Relaxed structures: TaPbSe2

The amount of W in TaPbSe2 was varied, by putting it in place of one Ta atom in cells of 36 and 16 atoms. In each cell the atoms and the lattice relaxed.

W substituting for Ta in TaPbSe2 (P-6m2), 11.1% W, relaxed in PBE (VASP):
{"group": "R3m", "cell": {"a": 10.418, "c": 28.532}, "sites": [["Pb", "9b", 0.1104, 0.2208, 0.334], ["Pb", "9b", 0.1105, 0.221, 0.9995], ["Pb", "9b", 0.1109, 0.2218, 0.6665], ["Se", "9b", 0.1095, 0.2189, 0.1088], ["Se", "9b", 0.1095, 0.219, 0.2246], ["Se", "9b", 0.1108, 0.5554, 0.2247], ["Se", "9b", 0.1108, 0.5554, 0.1086], ["Se", "9b", 0.111, 0.5555, 0.4416], ["Se", "9b", 0.1111, 0.2222, 0.8917], ["Ta", "3a", 0, 0, 0.5], ["Ta", "3a", 0, 0, 0.8333], ["Ta", "18c", 0.0019, 0.3348, 0.8333], ["W", "3a", 0, 0, 0.1667]]}

W substituting for Ta in TaPbSe2 (P-6m2), 25% W, relaxed in PBE (VASP):
{"group": "P-6m2", "cell": {"a": 6.915, "c": 9.522}, "sites": [["Pb", "1c", "1/3", "2/3", 0], ["Pb", "3j", 0.3306, 0.1653, 0], ["Se", "2h", "1/3", "2/3", 0.324], ["Se", "6n", 0.3301, 0.165, 0.3268], ["Ta", "3k", 0.0014, 0.5007, 0.5], ["W", "1b", 0, 0, 0.5]]}
